Monoclinic CuCd2GaTe3S from first principles

This crystal was modelled from CuCd2GaTe4 (I-42m) by replacing 25% of the Te by S in an ordered pattern.

We optimised the atoms and lattice with plane-wave HSE06 in VASP, keeping the symmetry. For comparison we relaxed it with r2SCAN (VASP) and the machine-learned potential PET-OMat-S.

Computing times, on virtual CPUs of a shared Intel Xeon server
Method | k-points | One run
HSE06 (VASP) | 3×3×3 | 6.6 min on 16 CPUs
r2SCAN (VASP) | 6×6×6 | 3.7 min on 16 CPUs
HSE12s (VASP) | 3×3×3 | 3.8 min on 16 CPUs
PET-OMat-S | n/a | under 1 s on 1 CPU
One run is the wall time to compute the 8-atom cell from scratch, at fixed geometry with those k-points, plus any analysis of its bands, orbitals and charges, which differs between methods. Semilocal runs correct the energies, forces and stresses of HSE06 (VASP) for a coarse k-mesh, and a single run's time leaves them out.

Spin-orbit coupling is left out of the properties listed below, though the crystal holds Te. The formation energy's elemental references include the S8 molecule. The HSE06 k-mesh is coarse, which can put its gap about 0.05 eV off.

The crystal is monoclinic (Cm). Its primitive cell in POSCAR format:
CuCd2GaTe3S
1.0
-3.0272 3.0272 6.1309
3.0725 -3.0725 6.1753
3.0514 3.0967 -6.1531
Cu Ga Cd S Te
1 1 2 1 3
Direct
0.9824 0.0371 0
0.5235 0.4856 0
0.227 0.7225 0.4653
0.7617 0.2571 0.5347
0.8562 0.3679 0
0.6453 0.6387 0.5075
0.3661 0.8599 0
0.1379 0.1312 0.4925

Property | HSE06 | r2SCAN | PET-OMat-S
Band gap (eV) | 1.36 | 0.74 | n/a
Formation energy (eV/atom) | −0.520 | −0.486 | −0.392
Volume per atom (Å³) | 28.84 | 28.59 | 29.40
Bulk modulus (GPa) | n/a | n/a | 44
Harmonic-mean electron mass (m_e) | 0.115 | 0.091 | n/a
Harmonic-mean hole mass (m_e) | 0.28 | 0.26 | n/a

In HSE06 the gap is direct. PBEsol in the program VASP disagrees on the band gap, giving 0.34 eV.

At 0 K, PET-OMat-S finds no imaginary vibration in a supercell of 64 atoms. Its HSE06 energy of mixing from CuCd2GaTe4 and CuCd2GaS4 in the I-42m structure is +23 meV/atom.